Relaxed structures: SnMgO2

In SnMgO2, every Mg atom was replaced by Cu or Cd. Each began in the structure of SnMgO2, and the atoms and the lattice relaxed within its symmetry.

SnMgO2 (P4mm), unstable to distortion according to a learned potential, relaxed in LDA (SIESTA):
{"group": "P4mm", "cell": {"a": 3.835, "c": 4.49}, "sites": [["Mg", "1a", 0, 0, 0.1529], ["O", "2c", 0, 0.5, 0.0301], ["Sn", "1b", 0.5, 0.5, 0.7869]]}

SnCdO2 (P4mm), unstable to distortion according to a learned potential, relaxed in LDA (SIESTA) (doubtful: it relaxed to a cell whose proportions differ from the given one's by over 8%):
{"group": "P4mm", "cell": {"a": 3.921, "c": 4.107}, "sites": [["Cd", "1a", 0, 0, 0.242], ["O", "2c", 0, 0.5, 0.0009], ["Sn", "1b", 0.5, 0.5, 0.7561]]}

SnCdO2 (P4mm), held on the lattice of SnMgO2, relaxed in r2SCAN+D3(BJ) (VASP):
{"group": "P4mm", "cell": {"a": 3.815, "c": 4.735}, "sites": [["Cd", "1a", 0, 0, 0.2357], ["O", "2c", 0, 0.5, 0.9911], ["Sn", "1b", 0.5, 0.5, 0.7821]]}

SnCdO2 (P4mm), held on the lattice of SnMgO2, relaxed in LDA (SIESTA):
{"group": "P4mm", "cell": {"a": 3.835, "c": 4.49}, "sites": [["Cd", "1a", 0, 0, 0.235], ["O", "2c", 0, 0.5, 0.9982], ["Sn", "1b", 0.5, 0.5, 0.7685]]}
